Relaxed structures: LiZnP

In LiZnP, a fraction x of the P atoms was replaced by As. Every composition used one cell of 12 atoms with 4 of these sites, and the atoms and the lattice relaxed.

LiZnP (F-43m), relaxed in LDA (Quantum ESPRESSO):
{"group": "F-43m", "cell": {"a": 5.594}, "sites": [["Li", "4c", 0.25, 0.25, 0.25], ["P", "4a", 0, 0, 0], ["Zn", "4d", 0.25, 0.25, 0.75]]}

LiZnP (F-43m), relaxed in PBE (SIESTA):
{"group": "F-43m", "cell": {"a": 5.785}, "sites": [["Li", "4c", 0.25, 0.25, 0.25], ["P", "4a", 0, 0, 0], ["Zn", "4d", 0.25, 0.25, 0.75]]}

Li4Zn4AsP3 (P-43m), relaxed in LDA (Quantum ESPRESSO):
{"group": "P-43m", "cell": {"a": 5.648}, "sites": [["As", "1a", 0, 0, 0], ["Li", "4e", 0.2521, 0.2521, 0.2521], ["P", "3c", 0, 0.5, 0.5], ["Zn", "4e", 0.2541, 0.2541, 0.7459]]}

Li2Zn2AsP (P-4m2), relaxed in LDA (Quantum ESPRESSO):
{"group": "P-4m2", "cell": {"a": 4.027, "c": 5.707}, "sites": [["As", "1a", 0, 0, 0], ["Li", "2g", 0, 0.5, 0.7458], ["P", "1c", 0.5, 0.5, 0.5], ["Zn", "2g", 0, 0.5, 0.2586]]}

Li2Zn2AsP (P-4m2), relaxed in PBE (SIESTA):
{"group": "P-4m2", "cell": {"a": 4.165, "c": 5.901}, "sites": [["As", "1a", 0, 0, 0], ["Li", "2g", 0, 0.5, 0.7463], ["P", "1c", 0.5, 0.5, 0.5], ["Zn", "2g", 0, 0.5, 0.259]]}

Li4Zn4As3P (P-43m), relaxed in LDA (Quantum ESPRESSO):
{"group": "P-43m", "cell": {"a": 5.75}, "sites": [["As", "3c", 0, 0.5, 0.5], ["Li", "4e", 0.2478, 0.2478, 0.2478], ["P", "1a", 0, 0, 0], ["Zn", "4e", 0.2457, 0.2457, 0.7543]]}

LiZnAs (F-43m), relaxed in LDA (Quantum ESPRESSO):
{"group": "F-43m", "cell": {"a": 5.796}, "sites": [["As", "4a", 0, 0, 0], ["Li", "4c", 0.25, 0.25, 0.25], ["Zn", "4d", 0.25, 0.25, 0.75]]}

LiZnAs (F-43m), relaxed in PBE (SIESTA):
{"group": "F-43m", "cell": {"a": 6.0}, "sites": [["As", "4a", 0, 0, 0], ["Li", "4c", 0.25, 0.25, 0.25], ["Zn", "4d", 0.25, 0.25, 0.75]]}
